Relaxed structures: K3OBr

Films of K3OBr with (100) faces were cut to different thicknesses. Each has the bulk's composition, and bare surfaces. Indices refer to the conventional cell of the ordered crystal (P4/mbm). The in-plane lattice was held at the bulk's, and all atoms relaxed.

K3OBr (P4/mbm), relaxed in r2SCAN+D3(BJ)-ATM:
{"group": "P4/mbm", "cell": {"a": 7.271, "c": 5.179}, "sites": [["Br", "2d", 0, 0.5, 0], ["K", "2a", 0, 0, 0], ["K", "4h", 0.2259, 0.7259, 0.5], ["O", "2b", 0, 0, 0.5]]}

The (100) surface of K3OBr (P4/mbm), 7.3 Å film, relaxed in HSE06:
10
Lattice="7.3572 0 0 0 5.2549 0 0 0 19.799" pbc="T T F"
K 5.463 2.627 6.828
Br 3.702 0 7.53
O 7.088 2.627 8.567
K 7.253 0 8.652
K 2.244 2.627 8.947
K 5.923 2.627 10.852
K 3.574 0 11.147
O 3.41 2.627 11.232
Br 0.023 0 12.269
K 1.784 2.627 12.971

The (100) surface of K3OBr (P4/mbm), 7.3 Å film, relaxed in PBEsol:
10
Lattice="7.2703 0 0 0 5.2044 0 0 0 19.799" pbc="T T F"
K 5.39 2.602 6.853
Br 3.688 0 7.612
O 6.997 2.602 8.584
K 7.15 0 8.692
K 2.221 2.602 8.943
K 5.857 2.602 10.856
K 3.515 0 11.107
O 3.362 2.602 11.215
Br 0.052 0 12.187
K 1.755 2.602 12.946

The (100) surface of K3OBr (P4/mbm), 7.3 Å film, relaxed in r2SCAN:
10
Lattice="7.3114 0 0 0 5.2324 0 0 0 19.799" pbc="T T F"
K 5.411 2.616 6.81
Br 3.694 0 7.608
O 7.035 2.616 8.552
K 7.219 0 8.661
K 2.231 2.616 8.961
K 5.887 2.616 10.838
K 3.563 0 11.137
O 3.38 2.616 11.247
Br 0.038 0 12.191
K 1.755 2.616 12.989

The (100) surface of K3OBr (P4/mbm), 7.3 Å film, relaxed in r2SCAN+D3(BJ)-ATM:
10
Lattice="7.2628 0 0 0 5.1899 0 0 0 19.799" pbc="T T F"
K 5.305 2.595 6.793
Br 3.643 0 7.716
K 0.014 0 8.528
O 6.991 2.595 8.467
K 2.202 2.595 9.07
K 5.834 2.595 10.729
K 3.646 0 11.271
O 3.36 2.595 11.332
Br 0.012 0 12.083
K 1.674 2.595 13.006

The (100) surface of K3OBr (P4/mbm), 10.9 Å film, relaxed in r2SCAN+D3(BJ)-ATM:
15
Lattice="7.2628 0 0 0 5.1899 0 0 0 23.4342" pbc="T T F"
K 5.241 2.595 6.774
K 0.35 0 8.1
O 7.208 2.595 8.125
Br 3.867 0 8.218
K 2.134 2.595 9.555
K 5.746 2.595 10.244
Br 0 0 11.717
K 3.631 0 11.717
O 3.631 2.595 11.717
K 1.517 2.595 13.19
K 5.129 2.595 13.879
Br 3.396 0 15.216
K 6.913 0 15.334
O 0.055 2.595 15.309
K 2.022 2.595 16.661

The (100) surface of K3OBr (P4/mbm), 14.5 Å film, relaxed in HSE06:
20
Lattice="7.3572 0 0 0 5.2549 0 0 0 27.0693" pbc="T T F"
K 5.3 2.627 6.726
Br 3.792 0 7.993
K 0.245 0 8.062
O 7.222 2.627 8.137
K 2.123 2.627 9.469
K 5.779 2.627 10.259
K 3.594 0 11.698
O 3.584 2.627 11.671
Br 7.302 0 11.77
K 1.523 2.627 13.268
K 5.202 2.627 13.801
Br 3.623 0 15.299
K 7.273 0 15.371
O 7.263 2.627 15.398
K 2.1 2.627 16.811
K 5.802 2.627 17.601
O 3.543 2.627 18.932
K 3.924 0 19.008
Br 0.113 0 19.076
K 1.622 2.627 20.344

The (100) surface of K3OBr (P4/mbm), 14.5 Å film, relaxed in PBEsol:
20
Lattice="7.2703 0 0 0 5.2044 0 0 0 27.0693" pbc="T T F"
K 5.208 2.602 6.808
K 0.247 0 8.136
Br 3.787 0 8.159
O 7.134 2.602 8.19
K 2.106 2.602 9.519
K 5.714 2.602 10.302
K 3.56 0 11.726
O 3.537 2.602 11.704
Br 7.225 0 11.768
K 1.469 2.602 13.246
K 5.104 2.602 13.823
Br 3.59 0 15.301
K 7.195 0 15.343
O 7.172 2.602 15.366
K 2.078 2.602 16.768
K 5.741 2.602 17.551
Br 0.152 0 18.911
K 3.882 0 18.933
O 3.498 2.602 18.879
K 1.573 2.602 20.261

The (100) surface of K3OBr (P4/mbm), 14.5 Å film, relaxed in r2SCAN:
20
Lattice="7.3114 0 0 0 5.2324 0 0 0 27.0693" pbc="T T F"
K 5.216 2.616 6.757
K 0.262 0 8.091
O 7.175 2.616 8.126
Br 3.817 0 8.169
K 2.081 2.616 9.53
K 5.72 2.616 10.241
K 3.589 0 11.716
Br 7.272 0 11.748
O 3.564 2.616 11.693
K 1.517 2.616 13.281
K 5.173 2.616 13.788
Br 3.616 0 15.321
K 7.244 0 15.353
O 7.22 2.616 15.377
K 2.064 2.616 16.828
K 5.737 2.616 17.54
Br 0.162 0 18.9
O 3.519 2.616 18.944
K 3.918 0 18.978
K 1.56 2.616 20.313

The (100) surface of K3OBr (P4/mbm), 14.5 Å film, relaxed in r2SCAN+D3(BJ)-ATM:
20
Lattice="7.2628 0 0 0 5.1899 0 0 0 27.0693" pbc="T T F"
K 5.143 2.595 6.779
K 0.286 0 8.071
O 7.122 2.595 8.114
Br 3.786 0 8.236
K 2.035 2.595 9.585
K 5.674 2.595 10.232
K 3.582 0 11.734
Br 7.243 0 11.742
O 3.55 2.595 11.706
K 1.525 2.595 13.296
K 5.156 2.595 13.773
Br 3.612 0 15.328
K 7.213 0 15.336
O 7.181 2.595 15.364
K 2.043 2.595 16.838
K 5.666 2.595 17.485
Br 0.155 0 18.833
K 3.917 0 18.998
O 3.491 2.595 18.955
K 1.511 2.595 20.291

The (100) surface of K3OBr (P4/mbm), 18.2 Å film, relaxed in HSE06:
25
Lattice="7.3572 0 0 0 5.2549 0 0 0 30.7045" pbc="T T F"
K 5.358 2.627 6.728
K 0.332 0 8.025
Br 3.867 0 8.021
O 7.3 2.627 8.112
K 2.181 2.627 9.486
K 5.864 2.627 10.239
Br 0.049 0 11.738
K 3.674 0 11.671
O 3.681 2.627 11.664
K 1.626 2.627 13.281
K 5.286 2.627 13.767
K 0 0 15.352
Br 3.679 0 15.352
O 0 2.627 15.352
K 2.071 2.627 16.938
K 5.731 2.627 17.424
K 3.683 0 19.033
Br 7.308 0 18.966
O 3.676 2.627 19.04
K 1.493 2.627 20.465
K 5.176 2.627 21.219
O 0.057 2.627 22.593
Br 3.49 0 22.684
K 7.025 0 22.679
K 1.999 2.627 23.976

The (100) surface of K3OBr (P4/mbm), 18.2 Å film, relaxed in PBEsol:
25
Lattice="7.2703 0 0 0 5.2044 0 0 0 30.7045" pbc="T T F"
K 5.267 2.602 6.816
K 0.326 0 8.116
Br 3.848 0 8.164
O 7.206 2.602 8.182
K 2.17 2.602 9.533
K 5.8 2.602 10.302
K 3.63 0 11.715
O 3.628 2.602 11.704
Br 0.042 0 11.772
K 1.572 2.602 13.275
K 5.192 2.602 13.807
K 0 0 15.352
Br 3.635 0 15.352
O 0 2.602 15.352
K 2.078 2.602 16.897
K 5.698 2.602 17.429
Br 7.229 0 18.932
K 3.641 0 18.99
O 3.643 2.602 19
K 1.471 2.602 20.403
K 5.1 2.602 21.171
Br 3.423 0 22.541
O 0.065 2.602 22.522
K 6.944 0 22.589
K 2.004 2.602 23.889

The (100) surface of K3OBr (P4/mbm), 18.2 Å film, relaxed in r2SCAN:
25
Lattice="7.3114 0 0 0 5.2324 0 0 0 30.7045" pbc="T T F"
K 5.29 2.616 6.748
K 0.347 0 8.067
O 7.256 2.616 8.108
Br 3.894 0 8.162
K 2.155 2.616 9.528
K 5.807 2.616 10.227
Br 0.047 0 11.741
K 3.66 0 11.697
O 3.655 2.616 11.681
K 1.621 2.616 13.298
K 5.261 2.616 13.759
K 0 0 15.352
Br 3.656 0 15.352
O 0 2.616 15.352
K 2.051 2.616 16.946
K 5.69 2.616 17.407
K 3.652 0 19.007
Br 7.265 0 18.964
O 3.656 2.616 19.024
K 1.504 2.616 20.477
K 5.156 2.616 21.176
Br 3.417 0 22.542
K 6.964 0 22.637
O 0.055 2.616 22.596
K 2.021 2.616 23.957

The (100) surface of K3OBr (P4/mbm), 18.2 Å film, relaxed in r2SCAN+D3(BJ)-ATM:
25
Lattice="7.2628 0 0 0 5.1899 0 0 0 30.7045" pbc="T T F"
K 5.224 2.595 6.781
K 0.369 0 8.072
O 7.205 2.595 8.114
Br 3.867 0 8.237
K 2.116 2.595 9.586
K 5.761 2.595 10.234
K 3.645 0 11.728
O 3.634 2.595 11.703
Br 0.054 0 11.756
K 1.622 2.595 13.321
K 5.235 2.595 13.758
K 0 0 15.352
Br 3.631 0 15.352
O 0 2.595 15.352
K 2.028 2.595 16.947
K 5.641 2.595 17.383
Br 7.209 0 18.948
K 3.617 0 18.976
O 3.629 2.595 19.002
K 1.502 2.595 20.471
K 5.147 2.595 21.118
Br 3.395 0 22.468
K 6.894 0 22.633
O 0.058 2.595 22.59
K 2.039 2.595 23.923
